Hexagonal AuNi2Sn3 from first principles

This crystal was derived from AuCu2Sn3 (P63/mmc; itself made from SnCu by substitution) by replacing Cu by Ni.

Method
VASP relaxed the cell in r2SCAN, with PBE PAW potentials (Ni, Sn_d, Au), a 500 eV cutoff, Gaussian smearing of 0.1 eV. That geometry also served for the hybrid HSE06 (VASP). A copy was also relaxed with PBEsol (VASP) and the machine-learned potential SevenNet-0.

Computing times, on virtual CPUs of a shared AMD EPYC server
Method | k-points | One run
r2SCAN (VASP) | 8×8×2 | not given
r2SCAN (GPAW) | 8×8×2 | 13 min on 8 CPUs
PBEsol (VASP) | 8×8×2 | not given
MS2 (VASP) | 8×8×2 | not given
MS1 (VASP) | 8×8×2 | not given
HSE06 (VASP) | 8×8×2 | not given
SevenNet-0 | n/a | under 1 s on 1 CPU
One run is the wall time to compute the 12-atom cell from scratch, at fixed geometry with those k-points, plus any analysis of its bands, orbitals and charges, which differs between methods. HSE06 (VASP) takes its exact exchange from every second k-point along each axis.

The properties listed below are for a state with no moment on Ni. HSE06 tends to make a metal's bands too wide and its moments too large, so a GGA is often nearer to measurement. The density of states is a broadened average over interpolated bands, and can be 20% or more from the value at the Fermi level itself.

Structure
The crystal is hexagonal (P63/mmc). Its primitive cell in fractional coordinates:
a, b, c = 4.077, 4.077, 15.582 Å; α, β, γ = 90°, 90°, 120°
Ni 0 0 0.8289
Ni 0 0 0.1711
Ni 0 0 0.3289
Ni 0 0 0.6711
Sn 0.3333 0.6667 0.8993
Sn 0.6667 0.3333 0.1007
Sn 0.3333 0.6667 0.25
Sn 0.6667 0.3333 0.3993
Sn 0.3333 0.6667 0.6007
Sn 0.6667 0.3333 0.75
Au 0 0 0
Au 0 0 0.5

Properties
Property | Method and value
Formation energy (eV/atom) | r2SCAN gives −0.208, PBEsol gives −0.293, SevenNet-0 gives −0.267
Volume per atom (Å³) | r2SCAN gives 18.69, PBEsol gives 18.36, SevenNet-0 gives 19.31
Bulk modulus (GPa) | SevenNet-0 gives 95
Density of states within 0.4 eV of E_F (states/eV per atom) | r2SCAN gives 0.42, HSE06 gives 0.33, PBEsol gives 0.44

It has no band gap in r2SCAN. It has none in HSE06 either.

Stability
At 0 K, SevenNet-0 finds no imaginary vibration in a supercell of 48 atoms.